Relaxed structures: Cu2GaAlTe4

In Cu2GaAlTe4, one Cu atom in 8 was replaced by Li, Mn or Cd. All runs used one cell of 32 atoms, in which the atoms and the lattice relaxed.

Cu2GaAlTe4 (I-42m), relaxed in r2SCAN+rVV10:
{"group": "I-42m", "cell": {"a": 6.014, "c": 11.943}, "sites": [["Al", "2b", 0, 0, 0.5], ["Cu", "4d", 0, 0.5, 0.25], ["Ga", "2a", 0, 0, 0], ["Te", "8i", 0.2497, 0.2497, 0.6316]]}

Cu2GaAlTe4 (I-42m), relaxed in HISS:
{"group": "I-42m", "cell": {"a": 5.986, "c": 12.178}, "sites": [["Al", "2b", 0, 0, 0.5], ["Cu", "4d", 0, 0.5, 0.25], ["Ga", "2a", 0, 0, 0], ["Te", "8i", 0.25, 0.25, 0.6287]]}

Li substituting for Cu in Cu2GaAlTe4 (I-42m), 1 in 8, relaxed in r2SCAN:
{"group": "I-4", "cell": {"a": 8.553, "c": 24.175}, "sites": [["Al", "8g", 0.2479, 0.7512, 0.3741], ["Cu", "2b", 0, 0, 0.5], ["Cu", "2c", 0, 0.5, 0.25], ["Cu", "2d", 0, 0.5, 0.75], ["Cu", "4e", 0, 0, 0.2484], ["Cu", "4f", 0, 0.5, 0.5003], ["Ga", "8g", 0.2481, 0.7518, 0.6259], ["Li", "2a", 0, 0, 0], ["Te", "8g", 0.0003, 0.752, 0.3081], ["Te", "8g", 0.0005, 0.2566, 0.0623], ["Te", "8g", 0.0005, 0.7489, 0.8096], ["Te", "8g", 0.0007, 0.2497, 0.5595]]}

Li substituting for Cu in Cu2GaAlTe4 (I-42m), 1 in 8, relaxed in PBEsol:
{"group": "I-4", "cell": {"a": 8.526, "c": 23.83}, "sites": [["Al", "8g", 0.2478, 0.7513, 0.3742], ["Cu", "2b", 0, 0, 0.5], ["Cu", "2c", 0, 0.5, 0.25], ["Cu", "2d", 0, 0.5, 0.75], ["Cu", "4e", 0, 0, 0.2483], ["Cu", "4f", 0, 0.5, 0.5003], ["Ga", "8g", 0.248, 0.7519, 0.6258], ["Li", "2a", 0, 0, 0], ["Te", "8g", 0, 0.248, 0.3072], ["Te", "8g", 0.0002, 0.7488, 0.8089], ["Te", "8g", 0.0003, 0.2567, 0.0614], ["Te", "8g", 0.0005, 0.2497, 0.5586]]}

Li substituting for Cu in Cu2GaAlTe4 (I-42m), 1 in 8, relaxed in r2SCAN+rVV10:
{"group": "I-4", "cell": {"a": 8.515, "c": 24.026}, "sites": [["Al", "8g", 0.248, 0.7512, 0.3742], ["Cu", "2b", 0, 0, 0.5], ["Cu", "2c", 0, 0.5, 0.25], ["Cu", "2d", 0, 0.5, 0.75], ["Cu", "4e", 0, 0, 0.2484], ["Cu", "4f", 0, 0.5, 0.5003], ["Ga", "8g", 0.2481, 0.7518, 0.6258], ["Li", "2a", 0, 0, 0], ["Te", "8g", 0.0001, 0.7519, 0.308], ["Te", "8g", 0.0003, 0.2562, 0.062], ["Te", "8g", 0.0003, 0.7488, 0.8095], ["Te", "8g", 0.0006, 0.2496, 0.5594]]}

Li substituting for Cu in Cu2GaAlTe4 (I-42m), 1 in 8, relaxed in HISS:
{"group": "I-4", "cell": {"a": 8.469, "c": 24.508}, "sites": [["Al", "8g", 0.2485, 0.751, 0.3742], ["Cu", "2b", 0, 0, 0.5], ["Cu", "2c", 0, 0.5, 0.25], ["Cu", "2d", 0, 0.5, 0.75], ["Cu", "4e", 0, 0, 0.2487], ["Cu", "4f", 0, 0.5, 0.5003], ["Ga", "8g", 0.2484, 0.7515, 0.6259], ["Li", "2a", 0, 0, 0], ["Te", "8g", 0, 0.255, 0.0632], ["Te", "8g", 0.0001, 0.7517, 0.3096], ["Te", "8g", 0.0001, 0.749, 0.8108], ["Te", "8g", 0.0003, 0.2496, 0.561]]}

Mn substituting for Cu in Cu2GaAlTe4 (I-42m), 1 in 8, spin-polarized, relaxed in r2SCAN:
{"group": "I-4", "cell": {"a": 8.637, "c": 24.038}, "sites": [["Al", "8g", 0.2454, 0.2494, 0.6266], ["Cu", "2b", 0, 0, 0.5], ["Cu", "2c", 0, 0.5, 0.25], ["Cu", "2d", 0, 0.5, 0.75], ["Cu", "4e", 0, 0, 0.2492], ["Cu", "4f", 0, 0.5, 0.5024], ["Ga", "8g", 0.2438, 0.7509, 0.627], ["Mn", "2a", 0, 0, 0], ["Te", "8g", 0.0022, 0.2606, 0.0626], ["Te", "8g", 0.0028, 0.7494, 0.8087], ["Te", "8g", 0.003, 0.751, 0.3079], ["Te", "8g", 0.003, 0.2487, 0.5592]]}

Mn substituting for Cu in Cu2GaAlTe4 (I-42m), 1 in 8, spin-polarized, relaxed in PBEsol:
{"group": "I-4", "cell": {"a": 8.59, "c": 23.704}, "sites": [["Al", "8g", 0.2459, 0.25, 0.6263], ["Cu", "2b", 0, 0, 0.5], ["Cu", "2c", 0, 0.5, 0.25], ["Cu", "2d", 0, 0.5, 0.75], ["Cu", "4e", 0, 0, 0.2494], ["Cu", "4f", 0, 0.5, 0.502], ["Ga", "8g", 0.245, 0.7509, 0.6266], ["Mn", "2a", 0, 0, 0], ["Te", "8g", 0.0014, 0.2585, 0.061], ["Te", "8g", 0.0017, 0.7497, 0.8078], ["Te", "8g", 0.0019, 0.2488, 0.5582], ["Te", "8g", 0.0025, 0.7506, 0.3073]]}

Mn substituting for Cu in Cu2GaAlTe4 (I-42m), 1 in 8, spin-polarized, relaxed in r2SCAN+rVV10:
{"group": "I-4", "cell": {"a": 8.598, "c": 23.886}, "sites": [["Al", "8g", 0.2454, 0.2495, 0.6266], ["Cu", "2b", 0, 0, 0.5], ["Cu", "2c", 0, 0.5, 0.25], ["Cu", "2d", 0, 0.5, 0.75], ["Cu", "4e", 0, 0, 0.2491], ["Cu", "4f", 0, 0.5, 0.5023], ["Ga", "8g", 0.2438, 0.7511, 0.627], ["Mn", "2a", 0, 0, 0], ["Te", "8g", 0.0017, 0.2605, 0.0625], ["Te", "8g", 0.0023, 0.7494, 0.8086], ["Te", "8g", 0.0026, 0.2487, 0.559], ["Te", "8g", 0.0029, 0.7511, 0.3077]]}

Mn substituting for Cu in Cu2GaAlTe4 (I-42m), 1 in 8, spin-polarized, relaxed in HISS:
{"group": "I-4", "cell": {"a": 8.566, "c": 24.369}, "sites": [["Al", "8g", 0.2447, 0.2493, 0.6266], ["Cu", "2b", 0, 0, 0.5], ["Cu", "2c", 0, 0.5, 0.25], ["Cu", "2d", 0, 0.5, 0.75], ["Cu", "4e", 0, 0, 0.2489], ["Cu", "4f", 0, 0.5, 0.5026], ["Ga", "8g", 0.244, 0.7512, 0.6273], ["Mn", "2a", 0, 0, 0], ["Te", "8g", 0.0018, 0.2485, 0.5607], ["Te", "8g", 0.0018, 0.2612, 0.0641], ["Te", "8g", 0.0025, 0.7493, 0.8103], ["Te", "8g", 0.003, 0.7513, 0.3092]]}

Cd substituting for Cu in Cu2GaAlTe4 (I-42m), 1 in 8, relaxed in r2SCAN:
{"group": "I-4", "cell": {"a": 8.676, "c": 24.029}, "sites": [["Al", "8g", 0.244, 0.2483, 0.6273], ["Cd", "2a", 0, 0, 0], ["Cu", "2b", 0, 0, 0.5], ["Cu", "2c", 0, 0.5, 0.25], ["Cu", "2d", 0, 0.5, 0.75], ["Cu", "4e", 0, 0, 0.2484], ["Cu", "4f", 0, 0.5, 0.5031], ["Ga", "8g", 0.2426, 0.7515, 0.6275], ["Te", "8g", 0.0027, 0.2677, 0.0648], ["Te", "8g", 0.0028, 0.7521, 0.3072], ["Te", "8g", 0.003, 0.7489, 0.8089], ["Te", "8g", 0.0033, 0.2484, 0.5593]]}

Cd substituting for Cu in Cu2GaAlTe4 (I-42m), 1 in 8, relaxed in PBEsol:
{"group": "I-4", "cell": {"a": 8.645, "c": 23.685}, "sites": [["Al", "8g", 0.2438, 0.2484, 0.6273], ["Cd", "2a", 0, 0, 0], ["Cu", "2b", 0, 0, 0.5], ["Cu", "2c", 0, 0.5, 0.25], ["Cu", "2d", 0, 0.5, 0.75], ["Cu", "4e", 0, 0, 0.2484], ["Cu", "4f", 0, 0.5, 0.5031], ["Ga", "8g", 0.2425, 0.7515, 0.6275], ["Te", "8g", 0.0023, 0.2684, 0.0642], ["Te", "8g", 0.0023, 0.752, 0.3062], ["Te", "8g", 0.0024, 0.7489, 0.808], ["Te", "8g", 0.0028, 0.2483, 0.5584]]}

Cd substituting for Cu in Cu2GaAlTe4 (I-42m), 1 in 8, relaxed in r2SCAN+rVV10:
{"group": "I-4", "cell": {"a": 8.641, "c": 23.856}, "sites": [["Al", "8g", 0.2439, 0.2483, 0.6273], ["Cd", "2a", 0, 0, 0], ["Cu", "2b", 0, 0, 0.5], ["Cu", "2c", 0, 0.5, 0.25], ["Cu", "2d", 0, 0.5, 0.75], ["Cu", "4e", 0, 0, 0.2483], ["Cu", "4f", 0, 0.5, 0.5031], ["Ga", "8g", 0.2424, 0.7516, 0.6275], ["Te", "8g", 0.0023, 0.2679, 0.0647], ["Te", "8g", 0.0026, 0.7521, 0.307], ["Te", "8g", 0.0027, 0.7489, 0.8088], ["Te", "8g", 0.003, 0.2484, 0.5591]]}
